Relaxed structures: CdGeP2

In CdGeP2, one P atom in 16 was replaced by F or Bi. All runs used one cell of 32 atoms, in which the atoms and the lattice relaxed.

F substituting for P in CdGeP2 (I-42d), 1 in 16, relaxed in r2SCAN (VASP):
32
Lattice="5.6822 5.876 0.0482 -5.6822 5.876 -0.0482 5.7752 0 10.6294" pbc="T T T"
Ge 2.78 2.881 0.057
Cd -0.149 5.916 0.071
Ge 2.862 8.781 0.076
P 1.63 4.492 1.274
P 4.176 7.323 1.369
P 1.54 10.177 1.399
P -1.892 7.223 1.467
Cd -0.04 3.116 2.569
Cd -0.107 8.638 2.604
Ge 2.901 5.861 2.663
Ge -3.183 5.782 2.923
F 1.455 2.284 3.98
P -1.469 4.631 4.007
P 4.38 4.631 3.953
P 1.455 7.119 3.98
Ge 6.094 5.782 5.037
Ge 0.01 5.861 5.297
Cd 2.95 3.116 5.391
Cd 3.017 8.638 5.356
P 4.803 7.223 6.493
P 4.417 1.447 6.639
P 7.053 4.301 6.609
P 1.281 4.492 6.686
Ge 5.731 2.905 7.932
Cd 3.06 5.916 7.889
Ge 5.813 8.758 7.952
Cd 8.553 5.781 8.071
P 1.512 7.512 9.202
P 4.343 4.182 9.295
P 4.343 9.971 9.295
P 7.174 7.512 9.387
Cd 5.815 11.657 10.567

F substituting for P in CdGeP2 (I-42d), 1 in 16, relaxed in PBEsol (GPAW):
32
Lattice="5.635 5.8234 0.0465 -5.635 5.8234 -0.0465 5.7238 0 10.6497" pbc="T T T"
Ge 2.762 2.852 0.054
Cd -0.148 5.861 0.074
Ge 2.84 8.707 0.081
P 1.597 4.457 1.279
P 4.181 7.262 1.371
P 1.494 10.088 1.404
P -1.858 7.142 1.471
Cd -0.031 3.097 2.579
Cd -0.117 8.557 2.603
Ge 2.882 5.818 2.672
Ge -3.184 5.746 2.943
F 1.442 2.208 3.988
P -1.464 4.566 4.01
P 4.348 4.566 3.966
P 1.442 7.098 3.988
Ge 6.068 5.746 5.033
Ge 0.002 5.818 5.303
Cd 2.915 3.097 5.397
Cd 3.001 8.557 5.372
P 4.742 7.142 6.504
P 7.025 4.265 6.618
P 4.338 1.439 6.651
P 1.287 4.457 6.697
Ge 5.679 2.883 7.941
Cd 3.032 5.861 7.901
Ge 5.757 8.675 7.968
Cd 8.477 5.732 8.085
P 1.498 7.416 9.215
P 4.304 4.176 9.313
P 4.304 9.915 9.313
P 7.11 7.416 9.411
Cd 5.766 11.555 10.587

Bi substituting for P in CdGeP2 (I-42d), 1 in 16, relaxed in r2SCAN (VASP):
32
Lattice="5.835 5.7974 -0.0181 -5.835 5.7974 0.0181 5.8004 0 10.9054" pbc="T T T"
Ge -2.877 8.679 0.02
Cd 0.004 11.54 0.04
P 1.7 4.378 1.303
P -1.561 7.227 1.306
P 4.133 7.205 1.3
P 1.705 10.092 1.328
Cd -0.191 3.094 2.466
Ge -2.824 5.757 2.626
Ge 2.899 5.799 2.737
Cd 0.009 8.709 2.732
Bi 1.446 1.489 4.092
P -1.474 4.542 4.097
P 4.365 4.542 4.087
P 1.446 7.046 4.092
Ge -0.008 5.799 5.446
Cd 2.882 8.709 5.451
Ge 5.716 5.757 5.557
Cd 3.083 3.094 5.718
P 7.022 4.295 6.838
P 4.594 1.407 6.865
P 1.191 4.378 6.881
P 4.452 7.227 6.877
Cd 8.722 5.742 8.126
Ge 5.84 2.838 8.234
Ge 5.769 8.679 8.163
Cd 2.849 5.79 8.284
P 7.268 7.422 9.436
P 4.346 4.094 9.544
P 4.346 9.933 9.544
P 1.424 7.422 9.653
Cd 5.843 5.79 10.804
Ge 8.687 8.636 10.837

Bi substituting for P in CdGeP2 (I-42d), 1 in 16, relaxed in PBEsol (GPAW):
32
Lattice="5.7869 5.7488 -0.0162 -5.7869 5.7488 0.0162 5.756 0 10.9313" pbc="T T T"
Ge -2.85 8.601 0.021
Cd 0.006 11.437 0.04
P 1.663 4.344 1.305
P 4.132 7.142 1.303
P -1.516 7.162 1.313
P 1.659 10.005 1.336
Cd -0.196 3.079 2.467
Ge -2.811 5.715 2.638
Ge 2.879 5.753 2.747
Cd 0.007 8.635 2.738
Bi 1.435 1.516 4.101
P -1.468 4.478 4.106
P 4.338 4.478 4.096
P 1.435 7.022 4.101
Ge -0.009 5.753 5.456
Cd 2.863 8.635 5.465
Ge 5.681 5.715 5.564
Cd 3.066 3.079 5.735
P 4.525 1.394 6.883
P 1.208 4.344 6.898
P 6.998 4.256 6.85
P 4.386 7.162 6.889
Cd 8.651 5.689 8.146
Ge 5.72 8.601 8.182
Ge 5.795 2.811 8.254
Cd 2.829 5.736 8.3
P 7.21 7.325 9.458
P 4.313 4.089 9.567
P 4.313 9.879 9.567
P 1.416 7.325 9.676
Cd 5.798 5.736 10.833
Ge 8.618 8.56 10.864
